Relaxed structures: MgAuZn2

In MgAuZn2, every Au atom was replaced by Cu, Pd, Ag or Hg. Each began in the structure of MgAuZn2, and the atoms and the lattice relaxed within its symmetry.

MgHgZn2 (Fm-3m), held on the lattice of MgAuZn2, relaxed in PBEsol (VASP):
{"group": "Fm-3m", "cell": {"a": 6.282}, "sites": [["Hg", "4b", 0, 0, 0.5], ["Mg", "4a", 0, 0, 0], ["Zn", "8c", 0.25, 0.25, 0.25]]}
